Computed properties of AgInPBr (P2/m)

The starting structure is that of HgTe (P3_121), with Te replaced by equal parts of P and Br and Hg replaced by equal parts of Ag and In in one ordered arrangement.

PBEsol: plane-wave DFT, gave the structure
PET-OMAD-S: machine-learned potential, relaxed for itself
r2SCAN: meta-GGA DFT, relaxed for itself

Computing times, on virtual CPUs of a shared Intel Xeon (Granite Rapids) server
Method | k-points | One run
PBEsol | 5×8×3 | 2.4 min on 1 CPU
r2SCAN | 5×8×3 | 3.3 min on 1 CPU
PET-OMAD-S | n/a | under 1 s on 1 CPU
One run is the wall time to compute the 12-atom cell from scratch, at fixed geometry with those k-points, plus any analysis of its bands, orbitals and charges, which differs between methods.

A machine-learned potential finds that this structure, once disturbed, distorts and gains at least 36 meV per atom. The density of states is a broadened average over interpolated bands, and can be 20% or more from the value at the Fermi level itself. The formation energy's elemental references include the Br2 molecule and orthorhombic P. The k-mesh alone can make changes of about 3% in the density of states, so its trend here is hardly resolved.

The crystal is monoclinic, P2/m (No. 10), with a = 6.878 Å, b = 3.913 Å, c = 9.724 Å, β = 94.3°. Its sites are P 2n (0.338, 1/2, 0.145), 1g (1/2, 0, 1/2); Br 2m (0.146, 0, 0.813), 1f (0, 1/2, 1/2); Ag 2m (0.227, 0, 0.312), 1b (0, 1/2, 0); In 2n (0.621, 1/2, 0.343), 1d (1/2, 0, 0).

Property | Method and value
Formation energy (eV/atom) | PBEsol gives −0.186, PET-OMAD-S gives −0.182, r2SCAN gives −0.278
Volume per atom (Å³) | PBEsol gives 21.74, PET-OMAD-S gives 21.69, r2SCAN gives 22.75
Bulk modulus (GPa) | PET-OMAD-S gives 61
Density of states within 0.4 eV of E_F (states/eV per atom) | PBEsol gives 0.28, r2SCAN gives 0.22
Highest phonon at Γ (cm⁻¹) | PBEsol gives 267, PET-OMAD-S gives 264

It has no band gap in PBEsol.

At 0 K, PBEsol finds a vibration that is very soft or unstable.